Hexagonal Hf2ZrMo3N6 from first principles

Hf2ZrMo3N6 was derived from ZrMoN2 (P-6m2; itself made from NbN by substitution) by replacing 66.7% of the Zr by Hf in an ordered pattern.

We optimised the atoms and lattice with plane-wave r2SCAN in VASP, keeping the symmetry. We then ran the hybrid HSE06 (VASP) and N12 (VASP) on the result. For comparison we relaxed it with the machine-learned potential PET-OMat-S.

Computing times, on virtual CPUs of a shared AMD EPYC server
Method | k-points | One run
r2SCAN (VASP) | 8×8×6 | not given
r2SCAN (GPAW) | 8×8×6 | 9.1 min on 8 CPUs
N12 (VASP) | 8×8×6 | not given
HSE06 (VASP) | 8×8×6 | not given
PET-OMat-S | n/a | under 1 s on 1 CPU
One run is the wall time to compute the 12-atom cell from scratch, at fixed geometry with those k-points, plus any analysis of its bands, orbitals and charges, which differs between methods. HSE06 (VASP) takes its exact exchange from every second k-point along each axis.

HSE06 tends to make a metal's bands too wide and its moments too large, so a GGA is often nearer to measurement. N12 is a nonseparable gradient functional of the Minnesota family, fitted to molecules and solids. The density of states is a broadened average over interpolated bands, and can be 20% or more from the value at the Fermi level itself.

The crystal is hexagonal (P-62m). Its primitive cell in fractional coordinates:
a, b, c = 5.114, 5.114, 5.82 Å; α, β, γ = 90°, 90°, 120°
N 0.6667 0.663 0.2288
N 0.0037 0.337 0.2288
N 0.3297 0 0.2288
N 0.6667 0.663 0.7712
N 0.0037 0.337 0.7712
N 0.3297 0 0.7712
Hf 0 0.6667 0.5
Hf 0.3333 0.3333 0.5
Zr 0.6667 0 0.5
Mo 0 0.6667 0
Mo 0.3333 0.3333 0
Mo 0.6667 0 0

Property | Method and value
Formation energy (eV/atom) | r2SCAN gives −1.091, PET-OMat-S gives −0.961
Volume per atom (Å³) | r2SCAN gives 10.98, PET-OMat-S gives 10.99
Bulk modulus (GPa) | PET-OMat-S gives 294
Density of states within 0.4 eV of E_F (states/eV per atom) | r2SCAN gives 0.26, HSE06 gives 0.17, N12 gives 0.31

It has no band gap in r2SCAN, and the states at the Fermi level are mainly Mo d and Hf d. It has none in HSE06 either.

At 0 K, PET-OMat-S finds no imaginary vibration in a supercell of 48 atoms.